Trigonal La9Ru2Sn3 from first principles

This crystal was modelled from La9Co2Sn3 (P-3m1) by replacing Co by Fe, then replacing Fe by Ru.

Method
The geometry is from r2SCAN (VASP, 450 eV cutoff) under symmetry constraints. Values from PBEsol (Quantum ESPRESSO) and the machine-learned potential PET-OMat-S follow a separate relaxation.

Computing times, on virtual CPUs of a shared Intel Xeon server
Method | k-points | One run
r2SCAN (VASP) | 5×5×4 | not given
PBEsol (Quantum ESPRESSO) | 5×5×4 | 5.4 min on 16 CPUs
mBEEF (VASP) | 5×5×4 | not given
PET-OMat-S | n/a | under 1 s on 1 CPU
One run is the wall time to compute the 14-atom cell from scratch, at fixed geometry with those k-points, plus any analysis of its bands, orbitals and charges, which differs between methods.

A machine-learned potential finds that this structure, once disturbed, distorts and gains at least 12 meV per atom. The density of states is a broadened average over interpolated bands, and can be 20% or more from the value at the Fermi level itself.

Structure
The crystal is trigonal (P-3m1). Its primitive cell in POSCAR format:
La9Ru2Sn3
1.0
7.5106 0 0
-3.7553 6.5044 0
0 0 9.2377
Ru Sn La
2 3 9
Direct
0.3333 0.6667 0.1909
0.6667 0.3333 0.8091
0 0 0
0.3333 0.6667 0.6653
0.6667 0.3333 0.3347
0.5 0 0
0 0.5 0
0.5 0.5 0
0.1616 0.8384 0.34
0.8384 0.1616 0.66
0.1616 0.3232 0.34
0.8384 0.6768 0.66
0.6768 0.8384 0.34
0.3232 0.1616 0.66

Properties
Property | r2SCAN | PBEsol | PET-OMat-S
Formation energy (eV/atom) | −0.562 | −0.437 | −0.443
Volume per atom (Å³) | 32.23 | 30.60 | 32.46
Bulk modulus (GPa) | n/a | n/a | 38
Density of states within 0.4 eV of E_F (states/eV per atom) | 0.78 | 0.81 | n/a

It has no band gap in r2SCAN, and the states at the Fermi level are mainly La d.

Stability
At 0 K, PET-OMat-S finds a vibration that is very soft or unstable.